Relaxed structures: SiC

Biaxial strain was applied to SiC in the (0001) plane. Positive strain is tensile. The atoms and the rest of the lattice relaxed, so that the only stress is the imposed one.

SiC (P63mc), -0.75% biaxial strain in the (0001) plane, relaxed in PBEsol (Quantum ESPRESSO):
{"group": "P6_3mc", "cell": {"a": 3.052, "c": 5.055}, "sites": [["C", "2b", "1/3", "2/3", 0.8749], ["Si", "2b", "1/3", "2/3", 0.5001]]}

SiC (P63mc), +0.75% biaxial strain in the (0001) plane, relaxed in PBEsol (Quantum ESPRESSO):
{"group": "P6_3mc", "cell": {"a": 3.099, "c": 5.039}, "sites": [["C", "2b", "1/3", "2/3", 0.8759], ["Si", "2b", "1/3", "2/3", 0.4991]]}

SiC (P63mc), +1.5% biaxial strain in the (0001) plane, other dimensions held, relaxed in PBEsol (Quantum ESPRESSO):
{"group": "P6_3mc", "cell": {"a": 3.122, "c": 5.047}, "sites": [["C", "2b", "1/3", "2/3", 0.8762], ["Si", "2b", "1/3", "2/3", 0.4988]]}
